Relaxed structures: TaNbWMo

The Mo and W atoms of TaNbWMo were arranged in different patterns on the sites that they share. All patterns used one cell of 16 atoms with 8 of these sites, and the atoms and the lattice relaxed.

TaNbWMo (F-43m), relaxed in PBEsol:
{"group": "F-43m", "cell": {"a": 6.403}, "sites": [["Mo", "4c", 0.25, 0.25, 0.25], ["Nb", "4b", 0, 0, 0.5], ["Ta", "4a", 0, 0, 0], ["W", "4d", 0.25, 0.25, 0.75]]}

TaNbWMo (F-43m), relaxed in r2SCAN+SOC:
{"group": "F-43m", "cell": {"a": 6.445}, "sites": [["Mo", "4c", 0.25, 0.25, 0.25], ["Nb", "4b", 0, 0, 0.5], ["Ta", "4a", 0, 0, 0], ["W", "4d", 0.25, 0.25, 0.75]]}

TaNbWMo (P-43m), relaxed in PBEsol:
{"group": "P-43m", "cell": {"a": 6.403}, "sites": [["Mo", "1a", 0, 0, 0], ["Mo", "3d", 0, 0, 0.5], ["Nb", "4e", 0.2493, 0.2493, 0.7507], ["Ta", "4e", 0.2493, 0.2493, 0.2493], ["W", "1b", 0.5, 0.5, 0.5], ["W", "3c", 0, 0.5, 0.5]]}

TaNbWMo (P4222), relaxed in PBEsol:
{"group": "P4_222", "cell": {"a": 6.404, "c": 6.402}, "sites": [["Mo", "2b", 0.5, 0.5, 0], ["Mo", "2c", 0, 0.5, 0], ["Nb", "4n", 0.2507, 0.2507, 0.25], ["Ta", "4o", 0.2507, 0.2507, 0.75], ["W", "2a", 0, 0, 0], ["W", "2d", 0, 0.5, 0.5]]}

TaNbWMo (P4222), relaxed in r2SCAN+SOC:
{"group": "P4_222", "cell": {"a": 6.445, "c": 6.443}, "sites": [["Mo", "2b", 0.5, 0.5, 0], ["Mo", "2c", 0, 0.5, 0], ["Nb", "4n", 0.2507, 0.2507, 0.25], ["Ta", "4o", 0.2506, 0.2506, 0.75], ["W", "2a", 0, 0, 0], ["W", "2d", 0, 0.5, 0.5]]}

TaNbWMo (P4/nmm), relaxed in r2SCAN:
{"group": "P4/nmm", "origin": 2, "cell": {"a": 4.554, "c": 6.449}, "sites": [["Mo", "2a", 0.25, 0.75, 0], ["Nb", "2c", 0.25, 0.25, 0.7513], ["Ta", "2c", 0.25, 0.25, 0.2488], ["W", "2b", 0.25, 0.75, 0.5]]}

TaNbWMo (P4/nmm), relaxed in PBEsol:
{"group": "P4/nmm", "origin": 2, "cell": {"a": 4.526, "c": 6.406}, "sites": [["Mo", "2a", 0.25, 0.75, 0], ["Nb", "2c", 0.25, 0.25, 0.7513], ["Ta", "2c", 0.25, 0.25, 0.2487], ["W", "2b", 0.25, 0.75, 0.5]]}
